Relaxed structures: BaCaAs2

Films of BaCaAs2 with (11-20) faces were cut to different thicknesses. Each has the bulk's composition, and bare surfaces. Indices refer to the conventional cell of the ordered crystal (P-6m2). The in-plane lattice was held at the bulk's, and all atoms relaxed.

BaCaAs2 (P-6m2), relaxed in r2SCAN+D4 (our DFT code):
{"group": "P-6m2", "cell": {"a": 4.755, "c": 6.385}, "sites": [["As", "2h", "1/3", "2/3", 0.3027], ["Ba", "1e", "2/3", "1/3", 0], ["Ca", "1b", 0, 0, 0.5]]}

The (11-20) surface of BaCaAs2 (P-6m2), 7.1 Å film, relaxed in r2SCAN (our DFT code) (doubtful: the k-mesh, or the interpolation on it, may be too coarse):
12
Lattice="6.4051 0 0 0 8.2631 0 0 0 17.7238" pbc="T T F"
Ba 0 4.475 6.233
As 1.957 6.888 6.496
As 4.448 6.888 6.496
Ca 3.203 1.119 7.02
As 1.313 2.816 8.862
As 5.092 2.816 8.862
Ca 3.203 5.47 8.862
Ba 0 7.999 8.862
Ca 3.203 1.119 10.704
As 1.957 6.888 11.228
As 4.448 6.888 11.228
Ba 0 4.475 11.491

The (11-20) surface of BaCaAs2 (P-6m2), 7.1 Å film, relaxed in PBEsol (our DFT code) (doubtful: the k-mesh, or the interpolation on it, may be too coarse):
12
Lattice="6.2899 0 0 0 8.1818 0 0 0 17.7238" pbc="T T F"
Ba 0 4.402 6.268
As 1.896 6.82 6.508
As 4.394 6.82 6.508
Ca 3.145 1.116 7.027
As 1.312 2.798 8.862
As 4.978 2.798 8.862
Ca 3.145 5.427 8.862
Ba 0 7.935 8.862
Ca 3.145 1.116 10.697
As 1.896 6.82 11.216
As 4.394 6.82 11.216
Ba 0 4.402 11.456

The (11-20) surface of BaCaAs2 (P-6m2), 7.1 Å film, relaxed in GAM (VASP) (doubtful: the k-mesh, or the interpolation on it, may be too coarse):
12
Lattice="6.5278 0 0 0 8.393 0 0 0 17.7238" pbc="T T F"
Ba 0 4.541 6.173
As 2.014 6.988 6.478
As 4.513 6.988 6.478
Ca 3.264 1.117 6.995
As 1.323 2.884 8.862
As 5.205 2.884 8.862
Ca 3.264 5.553 8.862
Ba 0 8.165 8.862
Ca 3.264 1.117 10.728
As 2.014 6.988 11.245
As 4.513 6.988 11.245
Ba 0 4.541 11.551

The (11-20) surface of BaCaAs2 (P-6m2), 7.1 Å film, relaxed in r2SCAN+D4 (our DFT code) (doubtful: the k-mesh, or the interpolation on it, may be too coarse):
12
Lattice="6.3853 0 0 0 8.2367 0 0 0 17.7238" pbc="T T F"
Ba 0 4.452 6.226
As 1.948 6.866 6.498
As 4.438 6.866 6.498
Ca 3.193 1.122 7.02
As 1.311 2.811 8.862
As 5.075 2.811 8.862
Ca 3.193 5.449 8.862
Ba 0 7.973 8.862
Ca 3.193 1.122 10.703
As 1.948 6.866 11.226
As 4.438 6.866 11.226
Ba 0 4.452 11.497

The (11-20) surface of BaCaAs2 (P-6m2), 9.4 Å film, relaxed in r2SCAN (our DFT code) (doubtful: the k-mesh, or the interpolation on it, may be too coarse):
16
Lattice="6.4051 0 0 0 8.2631 0 0 0 20.0857" pbc="T T F"
Ba 0 4.383 6.382
As 1.931 6.837 6.593
As 4.474 6.837 6.593
Ca 3.203 1.056 6.774
As 1.918 2.815 8.711
As 4.487 2.815 8.711
Ca 3.203 5.567 8.939
Ba 0 8.251 8.888
Ca 3.203 1.436 11.146
Ba 0 4.119 11.198
As 1.918 6.947 11.375
As 4.487 6.947 11.375
Ca 3.203 5.188 13.312
As 1.931 2.705 13.493
As 4.474 2.705 13.493
Ba 0 0.251 13.703

The (11-20) surface of BaCaAs2 (P-6m2), 9.4 Å film, relaxed in PBEsol (our DFT code) (doubtful: the k-mesh, or the interpolation on it, may be too coarse):
16
Lattice="6.2899 0 0 0 8.1818 0 0 0 20.0857" pbc="T T F"
Ba 0 4.315 6.403
As 1.869 6.771 6.627
As 4.421 6.771 6.627
Ca 3.145 1.054 6.785
As 1.857 2.792 8.714
As 4.433 2.792 8.714
Ba 0 8.171 8.913
Ca 3.145 5.517 8.957
Ca 3.145 1.426 11.129
Ba 0 4.08 11.173
As 1.857 6.882 11.372
As 4.433 6.882 11.372
Ca 3.145 5.145 13.301
As 1.869 2.68 13.459
As 4.421 2.68 13.459
Ba 0 0.224 13.683

The (11-20) surface of BaCaAs2 (P-6m2), 9.4 Å film, relaxed in r2SCAN+D4 (our DFT code) (doubtful: the k-mesh, or the interpolation on it, may be too coarse):
16
Lattice="6.3853 0 0 0 8.2367 0 0 0 20.0857" pbc="T T F"
Ba 0 4.359 6.381
As 1.921 6.815 6.597
As 4.464 6.815 6.597
Ca 3.193 1.058 6.775
As 1.91 2.807 8.716
As 4.476 2.807 8.716
Ca 3.193 5.551 8.942
Ba 0 8.225 8.892
Ca 3.193 1.433 11.144
Ba 0 4.107 11.194
As 1.91 6.926 11.37
As 4.476 6.926 11.37
Ca 3.193 5.176 13.311
As 1.921 2.697 13.488
As 4.464 2.697 13.488
Ba 0 0.241 13.705

The (11-20) surface of BaCaAs2 (P-6m2), 9.4 Å film, relaxed in HSE06 (our DFT code):
16
Lattice="6.3702 0 0 0 8.2778 0 0 0 20.0857" pbc="T T F"
Ba 0 4.396 6.398
As 1.919 6.849 6.578
As 4.452 6.849 6.578
Ca 3.185 1.053 6.778
As 1.907 2.82 8.71
As 4.463 2.82 8.71
Ca 3.185 5.582 8.934
Ba 0 8.261 8.883
Ca 3.185 1.443 11.152
Ba 0 4.122 11.203
As 1.907 6.958 11.376
As 4.463 6.958 11.376
Ca 3.185 5.192 13.308
As 1.919 2.71 13.507
As 4.452 2.71 13.507
Ba 0 0.257 13.688

The (11-20) surface of BaCaAs2 (P-6m2), 11.8 Å film, relaxed in PBEsol (our DFT code) (doubtful: the k-mesh, or the interpolation on it, may be too coarse):
20
Lattice="6.2899 0 0 0 8.1818 0 0 0 22.4476" pbc="T T F"
Ba 0 4.295 6.427
As 1.868 6.762 6.528
As 4.422 6.762 6.528
Ca 3.145 1.035 6.855
As 1.855 2.779 8.809
As 4.434 2.779 8.809
Ba 0 8.148 8.845
Ca 3.145 5.514 8.868
Ca 3.145 1.411 11.224
Ba 0 4.148 11.224
As 1.878 6.872 11.224
As 4.412 6.872 11.224
As 1.855 2.779 13.639
As 4.434 2.779 13.639
Ca 3.145 5.514 13.579
Ba 0 8.148 13.603
Ca 3.145 1.035 15.593
As 1.868 6.762 15.92
As 4.422 6.762 15.92
Ba 0 4.295 16.021

The (11-20) surface of BaCaAs2 (P-6m2), 11.8 Å film, relaxed in GAM (VASP) (doubtful: the k-mesh, or the interpolation on it, may be too coarse):
20
Lattice="6.5278 0 0 0 8.393 0 0 0 22.4476" pbc="T T F"
Ba 0 4.469 6.303
As 1.986 6.944 6.426
As 4.542 6.944 6.426
Ca 3.264 1.047 6.764
As 1.969 2.838 8.744
As 4.559 2.838 8.744
Ca 3.264 5.645 8.808
Ba 0 8.361 8.779
Ca 3.264 1.427 11.224
Ba 0 4.245 11.224
As 1.988 7.036 11.224
As 4.54 7.036 11.224
Ca 3.264 5.645 13.639
As 1.969 2.838 13.703
As 4.559 2.838 13.703
Ba 0 8.361 13.669
Ca 3.264 1.047 15.684
As 1.986 6.944 16.022
As 4.542 6.944 16.022
Ba 0 4.469 16.145

The (11-20) surface of BaCaAs2 (P-6m2), 11.8 Å film, relaxed in r2SCAN+D4 (our DFT code) (doubtful: the k-mesh, or the interpolation on it, may be too coarse):
20
Lattice="6.3853 0 0 0 8.2367 0 0 0 22.4476" pbc="T T F"
Ba 0 4.341 6.389
As 1.921 6.806 6.501
As 4.465 6.806 6.501
Ca 3.193 1.039 6.833
As 1.909 2.796 8.796
As 4.476 2.796 8.796
Ba 0 8.204 8.826
Ca 3.193 5.548 8.854
Ca 3.193 1.417 11.224
Ba 0 4.175 11.224
As 1.929 6.915 11.224
As 4.457 6.915 11.224
Ca 3.193 5.548 13.593
Ba 0 8.204 13.622
As 1.909 2.796 13.652
As 4.476 2.796 13.652
Ca 3.193 1.039 15.615
As 1.921 6.806 15.947
As 4.465 6.806 15.947
Ba 0 4.341 16.059

The (11-20) surface of BaCaAs2 (P-6m2), 11.8 Å film, relaxed in HSE06 (our DFT code):
20
Lattice="6.3702 0 0 0 8.2778 0 0 0 22.4476" pbc="T T F"
Ba 0 4.38 6.403
As 1.919 6.842 6.48
As 4.451 6.842 6.48
Ca 3.185 1.036 6.831
As 1.905 2.808 8.785
As 4.465 2.808 8.785
Ca 3.185 5.578 8.846
Ba 0 8.243 8.818
Ca 3.185 1.418 11.224
Ba 0 4.192 11.224
As 1.922 6.947 11.224
As 4.448 6.947 11.224
Ca 3.185 5.578 13.602
Ba 0 8.243 13.63
As 1.905 2.808 13.662
As 4.465 2.808 13.662
Ca 3.185 1.036 15.616
Ba 0 4.38 16.045
As 1.919 6.842 15.968
As 4.451 6.842 15.968

The (11-20) surface of BaCaAs2 (P-6m2), 14.2 Å film, relaxed in GAM (VASP) (doubtful: the k-mesh, or the interpolation on it, may be too coarse):
24
Lattice="6.5278 0 0 0 8.393 0 0 0 24.8095" pbc="T T F"
Ba 0 4.463 6.26
As 1.985 6.934 6.434
As 4.543 6.934 6.434
Ca 3.264 1.042 6.701
As 1.97 2.832 8.666
As 4.558 2.832 8.666
Ca 3.264 5.639 8.813
Ba 0 8.356 8.776
Ca 3.264 1.426 11.15
Ba 0 4.233 11.151
As 1.987 7.03 11.263
As 4.541 7.03 11.263
As 1.987 2.833 13.547
As 4.541 2.833 13.547
Ba 0 0.037 13.658
Ca 3.264 5.623 13.66
Ca 3.264 1.443 15.996
Ba 0 4.159 16.034
As 1.97 7.029 16.143
As 4.558 7.029 16.143
Ca 3.264 5.238 18.108
As 1.985 2.738 18.376
As 4.543 2.738 18.376
Ba 0 0.267 18.549

The (11-20) surface of BaCaAs2 (P-6m2), 14.2 Å film, relaxed in r2SCAN+D4 (our DFT code) (doubtful: the k-mesh, or the interpolation on it, may be too coarse):
24
Lattice="6.3853 0 0 0 8.2367 0 0 0 24.8095" pbc="T T F"
Ba 0 4.335 6.37
As 1.921 6.795 6.537
As 4.464 6.795 6.537
Ca 3.193 1.034 6.792
As 1.909 2.787 8.743
As 4.476 2.787 8.743
Ba 0 8.199 8.85
Ca 3.193 5.538 8.889
Ca 3.193 1.41 11.165
Ba 0 4.164 11.176
As 1.928 6.907 11.286
As 4.458 6.907 11.286
As 1.928 2.788 13.524
As 4.458 2.788 13.524
Ba 0 0.046 13.634
Ca 3.193 5.528 13.644
Ca 3.193 1.42 15.92
Ba 0 4.081 15.96
As 1.909 6.906 16.066
As 4.476 6.906 16.066
Ca 3.193 5.152 18.018
As 1.921 2.677 18.272
As 4.464 2.677 18.272
Ba 0 0.216 18.44

The (11-20) surface of BaCaAs2 (P-6m2), 14.2 Å film, relaxed in HSE06 (our DFT code):
24
Lattice="6.3702 0 0 0 8.2778 0 0 0 24.8095" pbc="T T F"
Ba 0 4.373 6.38
As 1.919 6.831 6.511
As 4.451 6.831 6.511
Ca 3.185 1.031 6.788
As 1.906 2.8 8.73
As 4.464 2.8 8.73
Ba 0 8.238 8.836
Ca 3.185 5.569 8.875
Ca 3.185 1.413 11.162
Ba 0 4.183 11.175
As 1.921 6.938 11.281
As 4.449 6.938 11.281
As 1.921 2.799 13.529
As 4.449 2.799 13.529
Ba 0 0.044 13.634
Ca 3.185 5.552 13.647
Ca 3.185 1.43 15.934
Ba 0 4.099 15.974
As 1.906 6.939 16.08
As 4.464 6.939 16.08
Ca 3.185 5.17 18.022
As 1.919 2.692 18.299
As 4.451 2.692 18.299
Ba 0 0.234 18.429
